Crystal record: Nb3VC2N2 (Pmm2)

The starting structure is that of NbN (Fm-3m), with 1/2 of the N replaced by C and 1/4 of the Nb replaced by V in one ordered arrangement.

How was it computed?
The geometry is from r2SCAN (our DFT code, 500 eV cutoff) under symmetry constraints. Single-point runs followed with the hybrid HSE12+SOC (our DFT code). Values from PBEsol (our DFT code) follow a separate relaxation.

Computing times, on virtual CPUs of a shared AMD EPYC server
Method | k-points | One run
r2SCAN (our DFT code) | 12×8×6 | 2 min on 1 CPU
r2SCAN (VASP) | 12×8×6 | not given
PBEsol (our DFT code) | 12×8×6 | 63 s on 1 CPU
mBEEF (VASP) | 12×8×6 | not given
r2SCAN+SOC (our DFT code) | 12×8×6 | 3.1 min on 2 CPUs
HSE06 (our DFT code) | 10×7×5 | 2.1 min on 4 CPUs
HSE12+SOC (our DFT code) | 10×7×5 | 13 min on 12 CPUs
One run is the wall time to compute the 8-atom cell from scratch, at fixed geometry with those k-points, plus any analysis of its bands, orbitals and charges, which differs between methods.

The formation energy's elemental references include diamond-cubic C. HSE12+SOC tends to make a metal's bands too wide and its moments too large, so a GGA is often nearer to measurement. HSE12 is a refit of the screened hybrid HSE06, with more exact exchange. The density of states is a broadened average over interpolated bands, and can be 20% or more from the value at the Fermi level itself.

Where are the atoms?
data_Nb3VC2N2
_symmetry_space_group_name_H-M 'Pmm2'
_symmetry_Int_Tables_number 25
_cell_length_a 3.095
_cell_length_b 4.358
_cell_length_c 6.271
_cell_angle_alpha 90
_cell_angle_beta 90
_cell_angle_gamma 90
loop_
_atom_site_label
_atom_site_fract_x
_atom_site_fract_y
_atom_site_fract_z
C1 0 0 0.4972
C2 0.5 0.5 0.738
N1 0 0 0.9987
N2 0.5 0.5 0.2533
V1 0 0.5 0.5255
Nb1 0 0.5 0.9881
Nb2 0.5 0 0.2642
Nb3 0.5 0 0.735

What does the calculation predict?
Property | r2SCAN | PBEsol | HSE12+SOC
Formation energy (eV/atom) | −0.897 | −0.876 | n/a
Volume per atom (Å³) | 10.57 | 10.33 | n/a
Bulk modulus (GPa) | n/a | 308 | n/a
Density of states at E_F (states/eV per atom) | 0.45 | 0.47 | 0.35
Shear modulus (GPa) | n/a | 182 | n/a

It has no band gap in r2SCAN, and the states at the Fermi level are mainly Nb d and V d. It has none in HSE06 or HSE12+SOC either.

What is known of its stability?
At 0 K, the machine-learned potential PET-OMat-S finds no imaginary vibration in a supercell of 32 atoms.